Relaxed structures: C4H5NO4S

In C4H5NO4S, every N atom was replaced by P, As or Sb. Each began in the structure of C4H5NO4S, and the atoms and the lattice relaxed within its symmetry.

C4H5NO4S (P-1), relaxed in r2SCAN+rVV10 (our DFT code):
{"group": "P-1", "cell": {"a": 6.129, "b": 7.382, "c": 7.604, "alpha": 61.87, "beta": 74.05, "gamma": 77.77}, "sites": [["C", "2i", 0.1377, 0.2515, 0.2687], ["C", "2i", 0.2181, 0.4475, 0.117], ["C", "2i", 0.2675, 0.5859, 0.165], ["C", "2i", 0.3186, 0.7999, 0.0265], ["H", "2i", 0.0746, 0.0631, 0.5859], ["H", "2i", 0.1868, 0.9066, 0.068], ["H", "2i", 0.2182, 0.4906, 0.9601], ["H", "2i", 0.3245, 0.8316, 0.8706], ["H", "2i", 0.4804, 0.8249, 0.0421], ["N", "2i", 0.1492, 0.1953, 0.4673], ["O", "2i", 0.0512, 0.1409, 0.2304], ["O", "2i", 0.2417, 0.2809, 0.7169], ["O", "2i", 0.2675, 0.5378, 0.3643], ["O", "2i", 0.446, 0.7608, 0.5512], ["S", "2i", 0.321, 0.2987, 0.5158]]}

C4H5NO4S (P-1), relaxed in LDA (CP2K):
{"group": "P-1", "cell": {"a": 6.123, "b": 7.218, "c": 7.284, "alpha": 63.53, "beta": 72.61, "gamma": 79.28}, "sites": [["C", "2i", 0.1335, 0.2464, 0.2708], ["C", "2i", 0.214, 0.4433, 0.1155], ["C", "2i", 0.2669, 0.5843, 0.167], ["C", "2i", 0.3228, 0.7981, 0.0263], ["H", "2i", 0.0622, 0.0394, 0.6078], ["H", "2i", 0.1899, 0.9078, 0.0702], ["H", "2i", 0.2133, 0.4858, 0.9519], ["H", "2i", 0.3352, 0.8277, 0.8622], ["H", "2i", 0.4849, 0.8274, 0.0429], ["N", "2i", 0.149, 0.1843, 0.4732], ["O", "2i", 0.0401, 0.1345, 0.228], ["O", "2i", 0.2419, 0.2734, 0.7331], ["O", "2i", 0.2673, 0.5361, 0.3719], ["O", "2i", 0.4438, 0.7564, 0.5633], ["S", "2i", 0.321, 0.2943, 0.5197]]}

C4H5PO4S (P-1), relaxed in r2SCAN+rVV10 (our DFT code):
{"group": "P-1", "cell": {"a": 7.236, "b": 7.43, "c": 8.225, "alpha": 102.95, "beta": 103.38, "gamma": 117.51}, "sites": [["C", "2i", 0.1715, 0.9727, 0.3727], ["C", "2i", 0.2157, 0.8037, 0.2979], ["C", "2i", 0.3881, 0.8388, 0.2438], ["C", "2i", 0.4367, 0.6786, 0.1688], ["H", "2i", 0.0075, 0.9311, 0.2836], ["H", "2i", 0.1597, 0.9724, 0.5027], ["H", "2i", 0.3052, 0.1345, 0.3905], ["H", "2i", 0.3933, 0.3432, 0.2022], ["H", "2i", 0.4924, 0.9944, 0.7389], ["O", "2i", 0.0556, 0.602, 0.2868], ["O", "2i", 0.0767, 0.7528, 0.6927], ["O", "2i", 0.3145, 0.5553, 0.5085], ["O", "2i", 0.3953, 0.2719, 0.8667], ["P", "2i", 0.2294, 0.3758, 0.107], ["S", "2i", 0.1324, 0.4351, 0.3336]]}

C4H5AsO4S (P-1), relaxed in r2SCAN+rVV10 (our DFT code):
{"group": "P-1", "cell": {"a": 6.297, "b": 7.323, "c": 8.907, "alpha": 92.39, "beta": 108.86, "gamma": 111.76}, "sites": [["As", "2i", 0.2207, 0.3594, 0.1136], ["C", "2i", 0.1599, 0.9373, 0.3653], ["C", "2i", 0.1974, 0.774, 0.2898], ["C", "2i", 0.3846, 0.803, 0.2374], ["C", "2i", 0.4273, 0.6581, 0.1515], ["H", "2i", 0.0119, 0.0578, 0.7129], ["H", "2i", 0.1381, 0.9043, 0.4793], ["H", "2i", 0.313, 0.081, 0.3865], ["H", "2i", 0.4388, 0.3318, 0.2289], ["H", "2i", 0.4854, 0.044, 0.7464], ["O", "2i", 0.0118, 0.5928, 0.2713], ["O", "2i", 0.1675, 0.7592, 0.7241], ["O", "2i", 0.2425, 0.4489, 0.4815], ["O", "2i", 0.4132, 0.2927, 0.9066], ["S", "2i", 0.0752, 0.3953, 0.3168]]}
